Relaxed structures: NbRu3Co2Al4

One point defect at a time was put into NbRu3Co2Al4: Al vacancy (site 3 of 4); Ru vacancy (next to 8 Al, 1 Co and 5 Ru); Ru vacancy (next to 8 Al, 2 Co and 4 Ru). The perfect cell has 40 atoms. Its lattice was held, and the atoms relaxed.

NbRu3Co2Al4 (P4mm), relaxed in r2SCAN:
{"group": "P4mm", "cell": {"a": 3.007, "c": 14.579}, "sites": [["Al", "1a", 0, 0, 0.4083], ["Al", "1a", 0, 0, 0.6028], ["Al", "1a", 0, 0, 0.7938], ["Al", "1a", 0, 0, 0.9901], ["Co", "1b", 0.5, 0.5, 0.3045], ["Co", "1b", 0.5, 0.5, 0.6982], ["Nb", "1a", 0, 0, 0.206], ["Ru", "1b", 0.5, 0.5, 0.1003], ["Ru", "1b", 0.5, 0.5, 0.5027], ["Ru", "1b", 0.5, 0.5, 0.8932]]}

NbRu3Co2Al4 (P4mm), relaxed in r2SCAN+rVV10:
{"group": "P4mm", "cell": {"a": 3.0, "c": 14.546}, "sites": [["Al", "1a", 0, 0, 0.4081], ["Al", "1a", 0, 0, 0.6028], ["Al", "1a", 0, 0, 0.7937], ["Al", "1a", 0, 0, 0.9902], ["Co", "1b", 0.5, 0.5, 0.3046], ["Co", "1b", 0.5, 0.5, 0.6982], ["Nb", "1a", 0, 0, 0.2061], ["Ru", "1b", 0.5, 0.5, 0.1002], ["Ru", "1b", 0.5, 0.5, 0.5027], ["Ru", "1b", 0.5, 0.5, 0.8932]]}

A neutral Al vacancy (site 3 of 4) in NbRu3Co2Al4 (P4mm), 40-atom cell, spin-polarized, relaxed in r2SCAN:
{"group": "I4mm", "cell": {"a": 6.014, "c": 29.157}, "sites": [["Al", "2a", 0, 0, 0.0053], ["Al", "2a", 0, 0, 0.1018], ["Al", "2a", 0, 0, 0.2952], ["Al", "2a", 0, 0, 0.5053], ["Al", "2a", 0, 0, 0.603], ["Al", "2a", 0, 0, 0.6985], ["Al", "2a", 0, 0, 0.7937], ["Al", "4b", 0, 0.5, 0.0056], ["Al", "4b", 0, 0.5, 0.1036], ["Al", "4b", 0, 0.5, 0.1991], ["Al", "4b", 0, 0.5, 0.2954], ["Co", "8c", 0.2368, 0.2368, 0.1527], ["Co", "8c", 0.2498, 0.2498, 0.8456], ["Nb", "2a", 0, 0, 0.3976], ["Nb", "2a", 0, 0, 0.8977], ["Nb", "4b", 0, 0.5, 0.3979], ["Ru", "8c", 0.247, 0.247, 0.246], ["Ru", "8c", 0.2496, 0.2496, 0.5549], ["Ru", "8c", 0.25, 0.25, 0.951]]}

A neutral Al vacancy (site 3 of 4) in NbRu3Co2Al4 (P4mm), 40-atom cell, spin-polarized, relaxed in PBEsol:
{"group": "I4mm", "cell": {"a": 5.992, "c": 29.091}, "sites": [["Al", "2a", 0, 0, 0.0049], ["Al", "2a", 0, 0, 0.1065], ["Al", "2a", 0, 0, 0.2958], ["Al", "2a", 0, 0, 0.5048], ["Al", "2a", 0, 0, 0.6048], ["Al", "2a", 0, 0, 0.6985], ["Al", "2a", 0, 0, 0.7941], ["Al", "4b", 0, 0.5, 0.0047], ["Al", "4b", 0, 0.5, 0.1043], ["Al", "4b", 0, 0.5, 0.1977], ["Al", "4b", 0, 0.5, 0.2957], ["Co", "8c", 0.2496, 0.2496, 0.847], ["Co", "8c", 0.25, 0.25, 0.1519], ["Nb", "2a", 0, 0, 0.3966], ["Nb", "2a", 0, 0, 0.8964], ["Nb", "4b", 0, 0.5, 0.3966], ["Ru", "8c", 0.2457, 0.2457, 0.2473], ["Ru", "8c", 0.2498, 0.2498, 0.054], ["Ru", "8c", 0.2499, 0.2499, 0.95]]}

A neutral Al vacancy (site 3 of 4) in NbRu3Co2Al4 (P4mm), 40-atom cell, spin-polarized, relaxed in r2SCAN+rVV10:
{"group": "I4mm", "cell": {"a": 6.001, "c": 29.092}, "sites": [["Al", "2a", 0, 0, 0.0053], ["Al", "2a", 0, 0, 0.1019], ["Al", "2a", 0, 0, 0.2953], ["Al", "2a", 0, 0, 0.5053], ["Al", "2a", 0, 0, 0.6031], ["Al", "2a", 0, 0, 0.6984], ["Al", "2a", 0, 0, 0.7938], ["Al", "4b", 0, 0.5, 0.0056], ["Al", "4b", 0, 0.5, 0.1036], ["Al", "4b", 0, 0.5, 0.199], ["Al", "4b", 0, 0.5, 0.2954], ["Co", "8c", 0.2367, 0.2367, 0.1528], ["Co", "8c", 0.2497, 0.2497, 0.8455], ["Nb", "2a", 0, 0, 0.3975], ["Nb", "2a", 0, 0, 0.8976], ["Nb", "4b", 0, 0.5, 0.3979], ["Ru", "8c", 0.2468, 0.2468, 0.2459], ["Ru", "8c", 0.2496, 0.2496, 0.5548], ["Ru", "8c", 0.25, 0.25, 0.451]]}

A neutral Ru vacancy (next to 8 Al, 1 Co and 5 Ru) in NbRu3Co2Al4 (P4mm), 40-atom cell, relaxed in r2SCAN:
{"group": "I4mm", "cell": {"a": 6.014, "c": 29.157}, "sites": [["Al", "8c", 0.2477, 0.2477, 0.8531], ["Al", "8c", 0.2478, 0.2478, 0.2551], ["Al", "8c", 0.2497, 0.2497, 0.9486], ["Al", "8c", 0.2498, 0.2498, 0.0459], ["Co", "2a", 0, 0, 0.0976], ["Co", "2a", 0, 0, 0.4002], ["Co", "2a", 0, 0, 0.5975], ["Co", "2a", 0, 0, 0.9013], ["Co", "4b", 0, 0.5, 0.0979], ["Co", "4b", 0, 0.5, 0.4002], ["Nb", "8c", 0.2499, 0.2499, 0.6472], ["Ru", "2a", 0, 0, 0.2004], ["Ru", "2a", 0, 0, 0.4987], ["Ru", "2a", 0, 0, 0.6996], ["Ru", "2a", 0, 0, 0.8029], ["Ru", "2a", 0, 0, 0.9985], ["Ru", "4b", 0, 0.5, 0.2004], ["Ru", "4b", 0, 0.5, 0.3034], ["Ru", "4b", 0, 0.5, 0.4984]]}

A neutral Ru vacancy (next to 8 Al, 1 Co and 5 Ru) in NbRu3Co2Al4 (P4mm), 40-atom cell, relaxed in PBEsol:
{"group": "I4mm", "cell": {"a": 5.992, "c": 29.091}, "sites": [["Al", "8c", 0.2472, 0.2472, 0.2549], ["Al", "8c", 0.2493, 0.2493, 0.8529], ["Al", "8c", 0.2496, 0.2496, 0.9483], ["Al", "8c", 0.2498, 0.2498, 0.0464], ["Co", "2a", 0, 0, 0.0975], ["Co", "2a", 0, 0, 0.4005], ["Co", "2a", 0, 0, 0.5974], ["Co", "2a", 0, 0, 0.9011], ["Co", "4b", 0, 0.5, 0.0979], ["Co", "4b", 0, 0.5, 0.4], ["Nb", "8c", 0.2497, 0.2497, 0.6472], ["Ru", "2a", 0, 0, 0.2005], ["Ru", "2a", 0, 0, 0.4989], ["Ru", "2a", 0, 0, 0.6999], ["Ru", "2a", 0, 0, 0.8028], ["Ru", "2a", 0, 0, 0.9986], ["Ru", "4b", 0, 0.5, 0.2007], ["Ru", "4b", 0, 0.5, 0.3032], ["Ru", "4b", 0, 0.5, 0.4985]]}

A neutral Ru vacancy (next to 8 Al, 1 Co and 5 Ru) in NbRu3Co2Al4 (P4mm), 40-atom cell, relaxed in r2SCAN+rVV10:
{"group": "I4mm", "cell": {"a": 6.001, "c": 29.092}, "sites": [["Al", "8c", 0.2475, 0.2475, 0.2551], ["Al", "8c", 0.248, 0.248, 0.8531], ["Al", "8c", 0.2497, 0.2497, 0.9485], ["Al", "8c", 0.2498, 0.2498, 0.046], ["Co", "2a", 0, 0, 0.0975], ["Co", "2a", 0, 0, 0.4002], ["Co", "2a", 0, 0, 0.5974], ["Co", "2a", 0, 0, 0.9013], ["Co", "4b", 0, 0.5, 0.0979], ["Co", "4b", 0, 0.5, 0.4002], ["Nb", "8c", 0.2499, 0.2499, 0.6472], ["Ru", "2a", 0, 0, 0.2005], ["Ru", "2a", 0, 0, 0.4987], ["Ru", "2a", 0, 0, 0.6997], ["Ru", "2a", 0, 0, 0.8029], ["Ru", "2a", 0, 0, 0.9985], ["Ru", "4b", 0, 0.5, 0.2005], ["Ru", "4b", 0, 0.5, 0.3034], ["Ru", "4b", 0, 0.5, 0.4984]]}

A neutral Ru vacancy (next to 8 Al, 2 Co and 4 Ru) in NbRu3Co2Al4 (P4mm), 40-atom cell, relaxed in r2SCAN:
{"group": "I4mm", "cell": {"a": 6.014, "c": 29.157}, "sites": [["Al", "8c", 0.2463, 0.2463, 0.5458], ["Al", "8c", 0.247, 0.247, 0.9483], ["Al", "8c", 0.2495, 0.2495, 0.7551], ["Al", "8c", 0.2495, 0.2495, 0.8529], ["Co", "2a", 0, 0, 0.0978], ["Co", "2a", 0, 0, 0.4018], ["Co", "2a", 0, 0, 0.5986], ["Co", "2a", 0, 0, 0.9005], ["Co", "4b", 0, 0.5, 0.0964], ["Co", "4b", 0, 0.5, 0.4019], ["Nb", "8c", 0.2498, 0.2498, 0.147], ["Ru", "2a", 0, 0, 0.2002], ["Ru", "2a", 0, 0, 0.3034], ["Ru", "2a", 0, 0, 0.7], ["Ru", "2a", 0, 0, 0.8036], ["Ru", "2a", 0, 0, 0.9992], ["Ru", "4b", 0, 0.5, 0.1996], ["Ru", "4b", 0, 0.5, 0.3036], ["Ru", "4b", 0, 0.5, 0.4987]]}

A neutral Ru vacancy (next to 8 Al, 2 Co and 4 Ru) in NbRu3Co2Al4 (P4mm), 40-atom cell, relaxed in PBEsol:
{"group": "I4mm", "cell": {"a": 5.992, "c": 29.091}, "sites": [["Al", "8c", 0.2454, 0.2454, 0.5462], ["Al", "8c", 0.2482, 0.2482, 0.9483], ["Al", "8c", 0.2494, 0.2494, 0.8532], ["Al", "8c", 0.2495, 0.2495, 0.7546], ["Co", "2a", 0, 0, 0.0974], ["Co", "2a", 0, 0, 0.4016], ["Co", "2a", 0, 0, 0.5983], ["Co", "2a", 0, 0, 0.9006], ["Co", "4b", 0, 0.5, 0.0962], ["Co", "4b", 0, 0.5, 0.402], ["Nb", "8c", 0.2496, 0.2496, 0.1469], ["Ru", "2a", 0, 0, 0.2003], ["Ru", "2a", 0, 0, 0.3032], ["Ru", "2a", 0, 0, 0.7], ["Ru", "2a", 0, 0, 0.8034], ["Ru", "2a", 0, 0, 0.9994], ["Ru", "4b", 0, 0.5, 0.1997], ["Ru", "4b", 0, 0.5, 0.3036], ["Ru", "4b", 0, 0.5, 0.4987]]}

A neutral Ru vacancy (next to 8 Al, 2 Co and 4 Ru) in NbRu3Co2Al4 (P4mm), 40-atom cell, relaxed in r2SCAN+rVV10:
{"group": "I4mm", "cell": {"a": 6.001, "c": 29.092}, "sites": [["Al", "8c", 0.2459, 0.2459, 0.5458], ["Al", "8c", 0.2473, 0.2473, 0.9483], ["Al", "8c", 0.2495, 0.2495, 0.853], ["Al", "8c", 0.2495, 0.2495, 0.755], ["Co", "2a", 0, 0, 0.0977], ["Co", "2a", 0, 0, 0.4018], ["Co", "2a", 0, 0, 0.5985], ["Co", "2a", 0, 0, 0.9006], ["Co", "4b", 0, 0.5, 0.0963], ["Co", "4b", 0, 0.5, 0.4018], ["Nb", "8c", 0.2498, 0.2498, 0.1469], ["Ru", "2a", 0, 0, 0.2003], ["Ru", "2a", 0, 0, 0.3034], ["Ru", "2a", 0, 0, 0.7], ["Ru", "2a", 0, 0, 0.8035], ["Ru", "2a", 0, 0, 0.9992], ["Ru", "4b", 0, 0.5, 0.1997], ["Ru", "4b", 0, 0.5, 0.3036], ["Ru", "4b", 0, 0.5, 0.4987]]}
